Relaxed structures: Cd2SeS

In Cd2SeS, a fraction x of the S atoms was replaced by Te. Every composition used one cell of 16 atoms with 4 of these sites, and the atoms and the lattice relaxed.

Cd8TeSe4S3 (Cm), relaxed in PBEsol (VASP):
{"group": "Cm", "cell": {"a": 13.953, "b": 8.541, "c": 10.174, "beta": 133.27}, "sites": [["Cd", "2a", 0.0717, 0, 0.6781], ["Cd", "2a", 0.0796, 0.5, 0.6608], ["Cd", "2a", 0.1661, 0.5, 0.3396], ["Cd", "2a", 0.1845, 0, 0.3451], ["Cd", "4b", 0.333, 0.2358, 0.164], ["Cd", "4b", 0.4133, 0.2458, 0.8243], ["S", "2a", 0.3861, 0.5, 0.6682], ["S", "2a", 0.4022, 0, 0.6706], ["S", "2a", 0.4807, 0, 0.3367], ["Se", "4b", 0.1437, 0.2518, 0.1634], ["Se", "4b", 0.2258, 0.2471, 0.829], ["Te", "2a", 0.4836, 0.5, 0.3396]]}

Cd8TeSe4S3 (Cm), relaxed in r2SCAN (VASP):
{"group": "Cm", "cell": {"a": 14.065, "b": 8.614, "c": 10.262, "beta": 133.25}, "sites": [["Cd", "2a", 0.0722, 0, 0.6783], ["Cd", "2a", 0.0803, 0.5, 0.6612], ["Cd", "2a", 0.1658, 0.5, 0.3393], ["Cd", "2a", 0.1844, 0, 0.3446], ["Cd", "4b", 0.3329, 0.2361, 0.1641], ["Cd", "4b", 0.4132, 0.2457, 0.8243], ["S", "2a", 0.3861, 0.5, 0.6679], ["S", "2a", 0.4021, 0, 0.6702], ["S", "2a", 0.4805, 0, 0.3366], ["Se", "4b", 0.1435, 0.2518, 0.1632], ["Se", "4b", 0.226, 0.2471, 0.8295], ["Te", "2a", 0.4837, 0.5, 0.3398]]}

Cd4TeSe2S (Cm), relaxed in HSE06 (VASP):
{"group": "Cm", "cell": {"a": 14.285, "b": 8.75, "c": 10.411, "beta": 133.28}, "sites": [["Cd", "2a", 0.0804, 0.5, 0.6615], ["Cd", "2a", 0.0898, 0, 0.6769], ["Cd", "2a", 0.1466, 0.5, 0.3197], ["Cd", "2a", 0.1847, 0, 0.3433], ["Cd", "4b", 0.3301, 0.239, 0.1647], ["Cd", "4b", 0.4166, 0.2328, 0.835], ["S", "2a", 0.4018, 0, 0.6689], ["S", "2a", 0.4713, 0, 0.3323], ["Se", "4b", 0.1442, 0.2529, 0.1662], ["Se", "4b", 0.2291, 0.2503, 0.8345], ["Te", "2a", 0.3882, 0.5, 0.6645], ["Te", "2a", 0.4836, 0.5, 0.3323]]}

Cd4TeSe2S (Cm), relaxed in PBEsol (VASP):
{"group": "Cm", "cell": {"a": 14.152, "b": 8.658, "c": 10.312, "beta": 133.29}, "sites": [["Cd", "2a", 0.0809, 0.5, 0.6613], ["Cd", "2a", 0.089, 0, 0.6769], ["Cd", "2a", 0.1452, 0.5, 0.319], ["Cd", "2a", 0.1858, 0, 0.3439], ["Cd", "4b", 0.3302, 0.2393, 0.1649], ["Cd", "4b", 0.4165, 0.232, 0.8346], ["S", "2a", 0.4026, 0, 0.6689], ["S", "2a", 0.4708, 0, 0.3324], ["Se", "4b", 0.1441, 0.2532, 0.166], ["Se", "4b", 0.2294, 0.2503, 0.8348], ["Te", "2a", 0.3872, 0.5, 0.6639], ["Te", "2a", 0.4845, 0.5, 0.3328]]}

Cd4TeSe2S (Cm), relaxed in r2SCAN (VASP):
{"group": "Cm", "cell": {"a": 14.27, "b": 8.732, "c": 10.406, "beta": 133.28}, "sites": [["Cd", "2a", 0.3264, 0, 0.6814], ["Cd", "2a", 0.3427, 0.5, 0.6566], ["Cd", "2a", 0.4121, 0, 0.323], ["Cd", "2a", 0.4194, 0.5, 0.3382], ["Cd", "4b", 0.0817, 0.2679, 0.1654], ["Cd", "4b", 0.1652, 0.2396, 0.835], ["S", "2a", 0.1382, 0, 0.6675], ["S", "2a", 0.2336, 0.5, 0.3311], ["Se", "4b", 0.3943, 0.2501, 0.1648], ["Se", "4b", 0.4783, 0.2466, 0.8344], ["Te", "2a", 0.1517, 0.5, 0.6666], ["Te", "2a", 0.2234, 0, 0.3363]]}

Cd8Te3Se4S (Cm), relaxed in PBEsol (VASP):
{"group": "Cm", "cell": {"a": 14.348, "b": 8.779, "c": 10.452, "beta": 133.34}, "sites": [["Cd", "2a", 0.3423, 0, 0.6788], ["Cd", "2a", 0.3427, 0.5, 0.6565], ["Cd", "2a", 0.3993, 0.5, 0.3186], ["Cd", "2a", 0.4144, 0, 0.3219], ["Cd", "4b", 0.0794, 0.2645, 0.1657], ["Cd", "4b", 0.1682, 0.2533, 0.8467], ["S", "2a", 0.2241, 0.5, 0.3269], ["Se", "4b", 0.3956, 0.2519, 0.1683], ["Se", "4b", 0.4802, 0.2495, 0.8381], ["Te", "2a", 0.1394, 0, 0.664], ["Te", "2a", 0.1522, 0.5, 0.666], ["Te", "2a", 0.2251, 0, 0.3297]]}

Cd8Te3Se4S (Cm), relaxed in r2SCAN (VASP):
{"group": "Cm", "cell": {"a": 14.474, "b": 8.857, "c": 10.545, "beta": 133.34}, "sites": [["Cd", "2a", 0.0809, 0.5, 0.6816], ["Cd", "2a", 0.093, 0, 0.6784], ["Cd", "2a", 0.1632, 0.5, 0.321], ["Cd", "2a", 0.1862, 0, 0.3431], ["Cd", "4b", 0.3214, 0.2535, 0.1533], ["Cd", "4b", 0.4137, 0.2357, 0.8345], ["S", "2a", 0.3973, 0, 0.6732], ["Se", "4b", 0.142, 0.2508, 0.1617], ["Se", "4b", 0.2274, 0.2518, 0.832], ["Te", "2a", 0.3955, 0.5, 0.67], ["Te", "2a", 0.4749, 0, 0.3357], ["Te", "2a", 0.4864, 0.5, 0.3341]]}

Cd2TeSe (Pmc21), relaxed in HSE06 (VASP):
{"group": "Pmc2_1", "cell": {"a": 4.495, "b": 7.77, "c": 7.347}, "sites": [["Cd", "2a", 0, 0.3213, 0.0105], ["Cd", "2b", 0.5, 0.1543, 0.486], ["Se", "2b", 0.5, 0.1641, 0.1223], ["Te", "2a", 0, 0.3301, 0.6243]]}
